Relaxed structures: CaSiO3

A uniaxial stress strained CaSiO3 along [001]. Positive strain is tensile. The atoms and the rest of the lattice relaxed, so that the only stress is the imposed one.

CaSiO3 (C2/c), -1.2% uniaxial strain along [001], relaxed in r2SCAN:
{"group": "C2/c", "cell": {"a": 11.839, "b": 6.884, "c": 10.386, "beta": 111.13}, "sites": [["Ca", "4c", 0.25, 0.25, 0], ["Ca", "8f", 0.0875, 0.2398, 0.4987], ["O", "4e", 0, 0.359, 0.25], ["O", "8f", 0.0501, 0.0565, 0.8958], ["O", "8f", 0.1111, 0.3068, 0.7474], ["O", "8f", 0.1269, 0.4053, 0.0936], ["O", "8f", 0.229, 0.3987, 0.3874], ["Si", "4e", 0, 0.1604, 0.75], ["Si", "8f", 0.1276, 0.4534, 0.2439]]}

CaSiO3 (C2/c), -1.2% uniaxial strain along [001], relaxed in PBEsol:
{"group": "C2/c", "cell": {"a": 11.818, "b": 6.871, "c": 10.366, "beta": 111.16}, "sites": [["Ca", "4c", 0.25, 0.25, 0], ["Ca", "8f", 0.0874, 0.2401, 0.4987], ["O", "4e", 0, 0.3566, 0.25], ["O", "8f", 0.0507, 0.056, 0.8973], ["O", "8f", 0.1124, 0.3056, 0.7475], ["O", "8f", 0.1268, 0.405, 0.0923], ["O", "8f", 0.2297, 0.3984, 0.3891], ["Si", "4e", 0, 0.1593, 0.75], ["Si", "8f", 0.1282, 0.4528, 0.244]]}

CaSiO3 (C2/c), +1.2% uniaxial strain along [001], relaxed in r2SCAN:
{"group": "C2/c", "cell": {"a": 11.776, "b": 6.81, "c": 10.639, "beta": 111.4}, "sites": [["Ca", "4c", 0.25, 0.25, 0], ["Ca", "8f", 0.0864, 0.2415, 0.4994], ["O", "4e", 0, 0.3572, 0.25], ["O", "8f", 0.0497, 0.0551, 0.8938], ["O", "8f", 0.1121, 0.3054, 0.7481], ["O", "8f", 0.1284, 0.4035, 0.0983], ["O", "8f", 0.2295, 0.3991, 0.3878], ["Si", "4e", 0, 0.1582, 0.75], ["Si", "8f", 0.1286, 0.4523, 0.2454]]}

CaSiO3 (C2/c), +1.2% uniaxial strain along [001], relaxed in PBEsol:
{"group": "C2/c", "cell": {"a": 11.753, "b": 6.795, "c": 10.617, "beta": 111.42}, "sites": [["Ca", "4c", 0.25, 0.25, 0], ["Ca", "8f", 0.0863, 0.2418, 0.4994], ["O", "4e", 0, 0.3546, 0.25], ["O", "8f", 0.0502, 0.0546, 0.8953], ["O", "8f", 0.1134, 0.3041, 0.7481], ["O", "8f", 0.1283, 0.4031, 0.097], ["O", "8f", 0.2302, 0.3989, 0.3894], ["Si", "4e", 0, 0.1571, 0.75], ["Si", "8f", 0.1292, 0.4518, 0.2454]]}

CaSiO3 (C2/c), +2.4% uniaxial strain along [001], relaxed in r2SCAN:
{"group": "C2/c", "cell": {"a": 11.75, "b": 6.775, "c": 10.765, "beta": 111.57}, "sites": [["Ca", "4d", 0.25, 0.25, 0.5], ["Ca", "8f", 0.0859, 0.2421, 0.9996], ["O", "4e", 0, 0.3563, 0.75], ["O", "8f", 0.0496, 0.0545, 0.3929], ["O", "8f", 0.1125, 0.3048, 0.2484], ["O", "8f", 0.129, 0.4026, 0.6004], ["O", "8f", 0.2298, 0.3993, 0.8878], ["Si", "4e", 0, 0.1572, 0.25], ["Si", "8f", 0.129, 0.4518, 0.7459]]}

CaSiO3 (C2/c), +2.4% uniaxial strain along [001], relaxed in PBEsol:
{"group": "C2/c", "cell": {"a": 11.723, "b": 6.761, "c": 10.743, "beta": 111.57}, "sites": [["Ca", "4d", 0.25, 0.25, 0.5], ["Ca", "8f", 0.0858, 0.2424, 0.9996], ["O", "4e", 0, 0.3538, 0.75], ["O", "8f", 0.0501, 0.0541, 0.3944], ["O", "8f", 0.1138, 0.3034, 0.2484], ["O", "8f", 0.1289, 0.4023, 0.5991], ["O", "8f", 0.2305, 0.3991, 0.8894], ["Si", "4e", 0, 0.1561, 0.25], ["Si", "8f", 0.1296, 0.4513, 0.746]]}

CaSiO3 (C2/c), +2.4% uniaxial strain along [001], other dimensions held, relaxed in r2SCAN:
{"group": "C2/c", "cell": {"a": 11.844, "b": 6.846, "c": 10.765, "beta": 111.72}, "sites": [["Ca", "4d", 0.25, 0.25, 0.5], ["Ca", "8f", 0.0865, 0.24, 0.9994], ["O", "4e", 0, 0.3581, 0.75], ["O", "8f", 0.0497, 0.0561, 0.3927], ["O", "8f", 0.1115, 0.3062, 0.2481], ["O", "8f", 0.1289, 0.4026, 0.6006], ["O", "8f", 0.2291, 0.4, 0.8877], ["Si", "4e", 0, 0.1594, 0.25], ["Si", "8f", 0.1283, 0.4525, 0.7457]]}

CaSiO3 (C2/c), +2.4% uniaxial strain along [001], other dimensions held, relaxed in PBEsol:
{"group": "C2/c", "cell": {"a": 11.822, "b": 6.832, "c": 10.743, "beta": 111.74}, "sites": [["Ca", "4d", 0.25, 0.25, 0.5], ["Ca", "8f", 0.0864, 0.2402, 0.9994], ["O", "4e", 0, 0.3556, 0.75], ["O", "8f", 0.0502, 0.0556, 0.3942], ["O", "8f", 0.1127, 0.3049, 0.2481], ["O", "8f", 0.1288, 0.4023, 0.5993], ["O", "8f", 0.2298, 0.3998, 0.8892], ["Si", "4e", 0, 0.1584, 0.25], ["Si", "8f", 0.1288, 0.4519, 0.7458]]}
